Relaxed structures: CdHg3STe3

In CdHg3STe3, every Hg atom was replaced by Be, Mg or Zn. Each began in the structure of CdHg3STe3, and the atoms and the lattice relaxed within its symmetry.

CdHg3STe3 (R3m), relaxed in PBEsol+U+SOC (our DFT code):
{"group": "R3m", "cell": {"a": 8.931, "c": 11.003}, "sites": [["Cd", "3a", 0, 0, 0.9756], ["Hg", "9b", 0.1732, 0.3464, 0.3408], ["S", "3a", 0, 0, 0.7451], ["Te", "9b", 0.0054, 0.5027, 0.7523]]}

CdHg3STe3 (R3m), relaxed in r2SCAN+rVV10 (our DFT code):
{"group": "R3m", "cell": {"a": 8.969, "c": 11.078}, "sites": [["Cd", "3a", 0, 0, 0.9681], ["Hg", "9b", 0.1702, 0.3405, 0.3438], ["S", "3a", 0, 0, 0.7402], ["Te", "9b", 0.0109, 0.5055, 0.7535]]}

CdHg3STe3 (R3m), relaxed in MS0 (VASP):
{"group": "R3m", "cell": {"a": 8.977, "c": 11.071}, "sites": [["Cd", "3a", 0, 0, 0.9758], ["Hg", "9b", 0.1701, 0.3401, 0.3399], ["S", "3a", 0, 0, 0.7448], ["Te", "9b", 0.005, 0.5025, 0.7533]]}

CdHg3STe3 (R3m), relaxed in HSE06 (our DFT code):
{"group": "R3m", "cell": {"a": 9.027, "c": 11.13}, "sites": [["Cd", "3a", 0, 0, 0.9755], ["Hg", "9b", 0.172, 0.3441, 0.3407], ["S", "3a", 0, 0, 0.7455], ["Te", "9b", 0.0059, 0.503, 0.7523]]}

CdHg3STe3 (R3m), relaxed in LDA (CP2K):
{"group": "R3m", "cell": {"a": 8.905, "c": 10.96}, "sites": [["Cd", "3a", 0, 0, 0.9789], ["Hg", "9b", 0.1745, 0.3491, 0.3399], ["S", "3a", 0, 0, 0.7469], ["Te", "9b", 0.0042, 0.5021, 0.7515]]}

CdBe3STe3 (R3m), relaxed in PBEsol (VASP):
{"group": "R3m", "cell": {"a": 7.966, "c": 9.893}, "sites": [["Be", "9b", 0.1782, 0.3565, 0.3393], ["Cd", "3a", 0, 0, 0.9783], ["S", "3a", 0, 0, 0.7255], ["Te", "9b", 0.1781, 0.3563, 0.0928]]}

CdBe3STe3 (R3m), relaxed in PBEsol+U+SOC (our DFT code):
{"group": "R3m", "cell": {"a": 7.956, "c": 9.885}, "sites": [["Be", "9b", 0.1781, 0.3563, 0.3393], ["Cd", "3a", 0, 0, 0.9778], ["S", "3a", 0, 0, 0.7255], ["Te", "9b", 0.178, 0.356, 0.0929]]}

CdBe3STe3 (R3m), relaxed in r2SCAN+rVV10 (our DFT code):
{"group": "R3m", "cell": {"a": 7.995, "c": 9.953}, "sites": [["Be", "9b", 0.1778, 0.3556, 0.3393], ["Cd", "3a", 0, 0, 0.9771], ["S", "3a", 0, 0, 0.7254], ["Te", "9b", 0.1774, 0.3549, 0.0932]]}

CdBe3STe3 (R3m), relaxed in MS0 (VASP):
{"group": "R3m", "cell": {"a": 8.007, "c": 9.941}, "sites": [["Be", "9b", 0.1784, 0.3569, 0.3384], ["Cd", "3a", 0, 0, 0.982], ["S", "3a", 0, 0, 0.727], ["Te", "9b", 0.1781, 0.3561, 0.092]]}

CdBe3STe3 (R3m), relaxed in B1WC (VASP):
{"group": "R3m", "cell": {"a": 7.948, "c": 9.877}, "sites": [["Be", "9b", 0.1781, 0.3561, 0.3392], ["Cd", "3a", 0, 0, 0.9781], ["S", "3a", 0, 0, 0.7256], ["Te", "9b", 0.1779, 0.3558, 0.0928]]}

CdBe3STe3 (R3m), relaxed in HSE06 (our DFT code):
{"group": "R3m", "cell": {"a": 8.006, "c": 9.953}, "sites": [["Be", "9b", 0.1779, 0.3558, 0.3389], ["Cd", "3a", 0, 0, 0.9784], ["S", "3a", 0, 0, 0.7258], ["Te", "9b", 0.178, 0.356, 0.093]]}

CdMg3STe3 (R3m), relaxed in PBEsol+U+SOC (our DFT code):
{"group": "R3m", "cell": {"a": 8.866, "c": 10.78}, "sites": [["Cd", "3a", 0, 0, 0.9924], ["Mg", "9b", 0.181, 0.362, 0.3381], ["S", "3a", 0, 0, 0.7495], ["Te", "9b", 0.1706, 0.3412, 0.0812]]}

CdMg3STe3 (R3m), relaxed in r2SCAN+rVV10 (our DFT code):
{"group": "R3m", "cell": {"a": 8.869, "c": 10.814}, "sites": [["Cd", "3a", 0, 0, 0.9914], ["Mg", "9b", 0.1806, 0.3612, 0.3382], ["S", "3a", 0, 0, 0.7475], ["Te", "9b", 0.1708, 0.3416, 0.0822]]}

CdMg3STe3 (R3m), relaxed in MS0 (VASP):
{"group": "R3m", "cell": {"a": 8.901, "c": 10.886}, "sites": [["Cd", "3a", 0, 0, 0.9945], ["Mg", "9b", 0.1809, 0.3619, 0.3377], ["S", "3a", 0, 0, 0.747], ["Te", "9b", 0.1706, 0.3412, 0.0819]]}

CdMg3STe3 (R3m), relaxed in B1WC (VASP):
{"group": "R3m", "cell": {"a": 8.839, "c": 10.753}, "sites": [["Cd", "3a", 0, 0, 0.9924], ["Mg", "9b", 0.1809, 0.3618, 0.3381], ["S", "3a", 0, 0, 0.7489], ["Te", "9b", 0.1707, 0.3415, 0.0815]]}

CdZn3STe3 (R3m), relaxed in PBEsol+U+SOC (our DFT code):
{"group": "R3m", "cell": {"a": 8.484, "c": 10.464}, "sites": [["Cd", "3a", 0, 0, 0.9831], ["S", "3a", 0, 0, 0.7394], ["Te", "9b", 0.1726, 0.3452, 0.0877], ["Zn", "9b", 0.1772, 0.3543, 0.3382]]}

CdZn3STe3 (R3m), relaxed in r2SCAN+rVV10 (our DFT code):
{"group": "R3m", "cell": {"a": 8.481, "c": 10.486}, "sites": [["Cd", "3a", 0, 0, 0.9816], ["S", "3a", 0, 0, 0.7376], ["Te", "9b", 0.1726, 0.3452, 0.0885], ["Zn", "9b", 0.177, 0.354, 0.3385]]}

CdZn3STe3 (R3m), relaxed in MS0 (VASP):
{"group": "R3m", "cell": {"a": 8.542, "c": 10.467}, "sites": [["Cd", "3a", 0, 0, 0.9892], ["S", "3a", 0, 0, 0.7403], ["Te", "9b", 0.1739, 0.3477, 0.0863], ["Zn", "9b", 0.1782, 0.3565, 0.3373]]}

CdZn3STe3 (R3m), relaxed in B1WC (VASP):
{"group": "R3m", "cell": {"a": 8.451, "c": 10.43}, "sites": [["Cd", "3a", 0, 0, 0.9836], ["S", "3a", 0, 0, 0.7389], ["Te", "9b", 0.1729, 0.3458, 0.0878], ["Zn", "9b", 0.1774, 0.3548, 0.3381]]}

CdZn3STe3 (R3m), relaxed in LDA (CP2K):
{"group": "R3m", "cell": {"a": 8.404, "c": 10.371}, "sites": [["Cd", "3a", 0, 0, 0.9841], ["S", "3a", 0, 0, 0.7381], ["Te", "9b", 0.1733, 0.3467, 0.0878], ["Zn", "9b", 0.1777, 0.3553, 0.3381]]}
